Relaxed structures: ZnSnO3

Films of ZnSnO3 with (100) faces were cut to different thicknesses. Each has the bulk's composition, and bare surfaces. Indices refer to the conventional cell of the ordered crystal (C2/m). The in-plane lattice was held at the bulk's, and all atoms relaxed.

The (100) surface of ZnSnO3 (C2/m), 6.3 Å film, relaxed in PBE (VASP):
10
Lattice="3.2763 0 0 0 6.1746 0 0 0 17.4387" pbc="T T F"
O 1.638 1.842 6.541
O 1.638 4.44 6.541
Sn 0 3.141 6.941
Zn 1.638 0.054 7.443
O 0 0.055 8.504
O 0 3.142 8.934
Zn 1.638 3.143 9.996
Sn 0 0.056 10.497
O 1.638 1.354 10.898
O 1.638 4.932 10.898

The (100) surface of ZnSnO3 (C2/m), 12.6 Å film, relaxed in PBE (VASP):
20
Lattice="3.2763 0 0 0 6.1746 0 0 0 23.7609" pbc="T T F"
O 1.638 4.447 6.541
O 1.638 1.815 6.563
Sn 0 3.135 6.902
Zn 1.638 0.04 7.548
O 0 0.009 8.624
O 0 3.148 8.885
Zn 1.638 3.155 9.905
Sn 0 0.155 10.633
O 1.638 1.413 10.854
O 1.638 4.89 10.946
O 0 6.079 12.815
O 0 3.382 12.907
Sn 1.638 4.639 13.128
Zn 0 1.64 13.856
O 1.638 1.647 14.876
O 1.638 4.786 15.137
Zn 0 4.755 16.213
Sn 1.638 1.66 16.859
O 0 0.348 17.219
O 0 2.98 17.198

The (100) surface of ZnSnO3 (C2/m), 19.0 Å film, relaxed in PBE (VASP):
30
Lattice="3.2763 0 0 0 6.1746 0 0 0 30.0831" pbc="T T F"
O 1.638 4.443 6.534
O 1.638 1.808 6.555
Sn 0 3.13 6.889
Zn 1.638 0.033 7.551
O 0 0.005 8.628
O 0 3.146 8.871
Zn 1.638 3.153 9.887
Sn 0 0.165 10.639
O 1.638 1.416 10.843
O 1.638 4.883 10.94
O 0 6.076 12.815
O 0 3.343 12.934
Sn 1.638 4.617 13.099
Zn 0 1.615 13.948
O 1.638 1.596 14.989
O 1.638 4.797 15.094
Zn 0 4.779 16.135
Sn 1.638 1.777 16.984
O 0 3.051 17.149
O 0 0.317 17.268
O 1.638 1.51 19.143
O 1.638 4.977 19.24
Sn 0 0.054 19.444
Zn 1.638 3.24 20.197
O 0 3.247 21.212
O 0 0.214 21.455
Zn 1.638 0.185 22.532
Sn 0 3.264 23.194
O 1.638 1.95 23.549
O 1.638 4.586 23.528
